Relaxed structures: Si2CGe

Films of Si2CGe were cut with (100) or (110) faces. Each has the bulk's composition, and bare surfaces. Indices refer to the conventional cell of the ordered crystal (Fmm2). The in-plane lattice was held at the bulk's, and all atoms relaxed.

The (100) surface of Si2CGe (Fmm2), 12.2 Å film, relaxed in r2SCAN (VASP):
28
Lattice="6.1221 0.0083 0 -0.2761 6.1159 0 0 0 23.4589" pbc="T T F"
Ge 1.517 1.589 6.288
Si 3.903 2.208 6.696
Si 2.025 4.002 6.696
C 3.799 3.98 6.902
Si 5.255 1.166 8.231
Si 0.921 5.304 8.231
C 1.023 1.072 8.31
Ge 4.692 4.915 8.332
Ge 1.757 1.841 10.001
Si 4.144 2.218 9.969
C 3.932 4.119 10.036
Si 2.023 4.242 9.969
C 1.012 1.06 11.729
Si 5.222 1.192 11.729
Ge 4.681 4.903 11.729
Si 0.948 5.272 11.729
C 3.932 4.119 13.423
Ge 1.757 1.841 13.457
Si 4.144 2.218 13.49
Si 2.023 4.242 13.49
C 1.023 1.072 15.149
Ge 4.692 4.915 15.127
Si 5.255 1.166 15.228
Si 0.921 5.304 15.228
C 3.799 3.98 16.557
Si 3.903 2.208 16.763
Si 2.025 4.002 16.763
Ge 1.517 1.589 17.171

The (100) surface of Si2CGe (Fmm2), 12.2 Å film, relaxed in PBEsol (GPAW):
28
Lattice="6.1314 0 0 -0.2849 6.1248 0 0 0 23.4589" pbc="T T F"
Ge 1.494 1.565 6.308
Si 3.902 2.19 6.701
Si 2.007 4 6.701
C 3.793 3.973 6.9
Si 5.273 1.164 8.236
Si 0.918 5.321 8.236
C 1.031 1.08 8.324
Ge 4.69 4.914 8.333
Ge 1.759 1.843 10.012
Si 4.151 2.224 9.966
C 3.937 4.124 10.037
Si 2.029 4.25 9.966
C 1.016 1.064 11.729
Si 5.236 1.193 11.729
Ge 4.683 4.905 11.729
Si 0.948 5.285 11.729
Ge 1.759 1.843 13.447
C 3.937 4.124 13.422
Si 4.151 2.224 13.493
Si 2.029 4.25 13.493
C 1.031 1.08 15.135
Ge 4.69 4.914 15.126
Si 5.273 1.164 15.223
Si 0.918 5.321 15.223
C 3.793 3.973 16.559
Si 3.902 2.19 16.758
Si 2.007 4 16.758
Ge 1.494 1.565 17.151

The (110) surface of Si2CGe (Fmm2), 13.0 Å film, relaxed in r2SCAN (VASP):
32
Lattice="8.4665 0 0 0 4.7552 0 0 0 25.4402" pbc="T T F"
Si 4.198 2.246 6.888
Ge 2.129 0.988 7.023
C 5.385 1.016 7.365
Si 4.247 4.39 7.52
Si 0.371 2.548 8.103
Ge 6.802 1.315 8.626
C 1.466 1.322 8.991
Si 0.269 4.642 9.135
Si 4.414 3.303 9.674
C 5.724 1.976 10.253
Ge 2.584 1.933 10.45
Si 4.522 0.569 10.815
Si 0.227 3.889 11.338
Ge 6.771 2.551 11.875
C 1.455 2.566 11.982
Si 0.235 1.168 12.445
Si 4.468 4.558 12.995
C 5.689 3.161 13.458
Ge 2.537 3.175 13.566
Si 4.46 1.837 14.102
Si 0.289 0.402 14.625
Ge 6.817 3.793 14.99
C 1.49 3.75 15.187
Si 0.181 2.423 15.766
Si 4.502 1.084 16.306
C 5.699 4.405 16.449
Ge 2.569 4.411 16.814
Si 4.604 3.178 17.338
Si 0.014 1.337 17.92
C 1.152 4.71 18.075
Ge 6.363 4.738 18.417
Si 8.432 3.481 18.552

The (110) surface of Si2CGe (Fmm2), 13.0 Å film, relaxed in PBEsol (GPAW):
32
Lattice="8.4672 0 0 0 4.7654 0 0 0 25.4402" pbc="T T F"
Si 4.15 2.28 6.931
Ge 2.084 0.958 7.01
C 5.385 1.061 7.366
Si 4.238 4.444 7.532
Si 0.385 2.593 8.12
Ge 6.811 1.348 8.629
C 1.47 1.345 8.999
Si 0.27 4.681 9.144
Si 4.431 3.305 9.661
C 5.737 1.986 10.252
Ge 2.596 1.945 10.459
Si 4.542 0.571 10.804
Si 0.231 3.9 11.342
Ge 6.772 2.556 11.876
C 1.459 2.577 11.984
Si 0.243 1.175 12.45
Si 4.477 4.563 12.99
C 5.693 3.162 13.456
Ge 2.538 3.183 13.564
Si 4.465 1.838 14.098
Si 0.308 0.403 14.636
Ge 6.829 3.794 14.981
C 1.503 3.753 15.188
Si 0.197 2.434 15.779
Si 4.504 1.057 16.296
C 5.703 4.393 16.441
Ge 2.577 4.391 16.811
Si 4.618 3.145 17.32
Si 0.005 1.295 17.908
C 1.152 4.678 18.074
Ge 6.317 0.015 18.43
Si 8.384 3.459 18.509
